Relaxed structures: Cs2InBiCl6

In Cs2InBiCl6, a fraction x of the Cl atoms was replaced by Br. Every composition used one cell of 10 atoms with 6 of these sites, and the atoms and the lattice relaxed.

Cs2InBiCl6 (Fm-3m), unstable to distortion according to a learned potential, relaxed in PBE (Quantum ESPRESSO):
{"group": "Fm-3m", "cell": {"a": 11.478}, "sites": [["Bi", "4a", 0, 0, 0], ["Cl", "24e", 0, 0, 0.2385], ["Cs", "8c", 0.25, 0.25, 0.25], ["In", "4b", 0, 0, 0.5]]}

Cs2InBiBr6 (Fm-3m), unstable to distortion according to a learned potential, relaxed in PBE (Quantum ESPRESSO):
{"group": "Fm-3m", "cell": {"a": 11.969}, "sites": [["Bi", "4a", 0, 0, 0], ["Br", "24e", 0, 0, 0.2415], ["Cs", "8c", 0.25, 0.25, 0.25], ["In", "4b", 0, 0, 0.5]]}
